Computed properties of HfZrN2Se (C2/m)

This crystal was built from Hf2N2Se (P-3m1) by replacing 50% of the Hf by Zr in an ordered pattern.

Method
HSE06: hybrid DFT (our DFT code), gave the structure
G0W0@r2SCAN: many-body GW (VASP), at the HSE06 geometry
r2SCAN: meta-GGA DFT (our DFT code), relaxed for itself

Computing times, on virtual CPUs of a shared AMD EPYC server
Method | k-points | One run
HSE06 (our DFT code) | 4×4×4 | 64 s on 2 CPUs
r2SCAN (our DFT code) | 7×7×7 | 2.2 min on 1 CPU
r2SCAN+D3(BJ)+SOC (our DFT code) | 7×7×7 | 4.3 min on 2 CPUs
DD-RSH-CAM (our DFT code) | 4×4×4 | 87 s on 2 CPUs
G0W0@r2SCAN (VASP) | 3×3×3 | not given
evGW0@PBEsol (VASP) | 3×3×3 | not given
One run is the wall time to compute the 10-atom cell from scratch, at fixed geometry with those k-points, plus any analysis of its bands, orbitals and charges, which differs between methods. One run of DD-RSH-CAM (our DFT code) leaves out the run for its permittivity. Semilocal runs correct the energies, forces and stresses of HSE06 (our DFT code) for a coarse k-mesh, and a single run's time leaves them out.

The G0W0@r2SCAN gap is rough, as its basis and k-mesh aren't fully converged. The HSE06 k-mesh is coarse, which can put its gap about 0.05 eV off.

Structure
The crystal is monoclinic (C2/m). Its primitive cell in JSON:
{"lattice_angstrom": [[-3.6216, 0.0, 0.0], [0.0, 6.2704, -0.0002], [1.8108, -3.135, -6.6307]], "species": ["N", "N", "N", "N", "Se", "Se", "Zr", "Zr", "Hf", "Hf"], "fractional": [[0.6845, 0.017, 0.369], [0.1848, 0.5189, 0.3697], [0.3152, 0.9811, 0.6303], [0.8155, 0.483, 0.631], [0.9998, 0.998, 0.9997], [0.5002, 0.502, 0.0003], [0.848, 0.1815, 0.6961], [0.652, 0.3185, 0.3039], [0.347, 0.6802, 0.694], [0.153, 0.8198, 0.306]]}

Properties
Property | HSE06 | G0W0@r2SCAN | r2SCAN
Band gap (eV) | 1.27 | 1.14 | 0.78
Formation energy (eV/atom) | −1.781 | n/a | −1.883
Volume per atom (Å³) | 15.06 | n/a | 15.16
Harmonic-mean electron mass (m_e) | n/a | n/a | 0.422

In HSE06 the gap is indirect. The self-consistent evGW0@PBEsol in the program VASP gives a band gap of 1.17 eV. Local-orbital PBEsol in the program SIESTA disagrees on the band gap, giving 0.36 eV. PBEsol in our DFT code disagrees on the band gap, giving 0.39 eV.

Stability
At 0 K, HSE06 finds no imaginary vibration at the zone centre.